Computed properties of In7As3PSb3 (P1)

In7As3PSb3 was derived from Ga7As4Sb3 (R3; itself made from GaAs by substitution) by replacing 25% of the As by P in an ordered pattern, then replacing Ga by In.

How was it computed?
PBE: plane-wave DFT, gave the structure
HSE06+D3(BJ): hybrid DFT, at the PBE geometry
PET-OMat-S+D3(BJ): machine-learned potential, relaxed for itself

Computing times, on virtual CPUs of a shared Intel Xeon (Granite Rapids) server
Method | k-points | Work | Runs | Total CPU time
PBE | 4×4×4 | 4 cells of 14 atoms, relaxed | 27 | 73 min
HSE06+D3(BJ) | 2×2×2 | 4 cells of 14 atoms, fixed geometry | 4 | 54 min
PET-OMat-S+D3(BJ) | n/a | 4 cells of 14 atoms, relaxed, some with phonons and elastic constants | 229 | 2.2 min
This crystal was computed as one of a series. A total includes any relaxation, mostly from another method's geometry, and further runs for band edges, spin states, other properties or references, whose cells and meshes can differ.

The formation energy's elemental references include orthorhombic P.

Where are the atoms?
Triclinic, P1 (No. 1), with a = 7.761 Å, b = 7.766 Å, c = 7.775 Å, α = 99.6°, β = 99.5°, γ = 99.6°
In (0.017, 0.725, 0.138), (0.850, 0.405, 0.553), (0.725, 0.140, 0.026), (0.561, 0.865, 0.410), (0.410, 0.559, 0.855), (0.299, 0.289, 0.291), (0.137, 0.016, 0.727)
P (0.602, 0.176, 0.319)
As (0.322, 0.604, 0.177), (0.174, 0.318, 0.599), (0.046, 0.047, 0.048)
Sb (0.891, 3/4, 0.462), (0.751, 0.460, 0.892), (0.464, 0.896, 0.753)

What does the calculation predict?
Property | PBE | HSE06+D3(BJ) | PET-OMat-S+D3(BJ)
Band gap (eV) | 0.00 | 0.16 | n/a
Formation energy (eV/atom) | −0.174 | n/a | −0.099
Volume per atom (Å³) | 31.89 | n/a | 30.71
Bulk modulus (GPa) | n/a | n/a | 49

It has no band gap in PBE.

What is known of its stability?
At 0 K, PET-OMat-S+D3(BJ) finds no imaginary vibration at the zone centre.